Relaxed structures: Zn2SSe

The crystal structure of Zn2SSe was changed from Pmn21 to R3m or P-4m2. The composition was held, and the atoms and the lattice relaxed within each structure's symmetry.

Zn2SSe (Pmn21), relaxed in PBE+D3(BJ) (CP2K):
{"group": "Pmn2_1", "cell": {"a": 3.895, "b": 6.764, "c": 6.404}, "sites": [["S", "2a", 0, 0.4246, 0.1246], ["Se", "2a", 0, 0.0847, 0.6262], ["Zn", "2a", 0, 0.0989, 0.0061], ["Zn", "2a", 0, 0.4229, 0.4931]]}

Zn2SSe (P-4m2), relaxed in PBE+D3(BJ) (CP2K):
{"group": "P-4m2", "cell": {"a": 3.906, "c": 5.525}, "sites": [["S", "1b", 0.5, 0.5, 0], ["Se", "1d", 0, 0, 0.5], ["Zn", "2g", 0, 0.5, 0.2345]]}
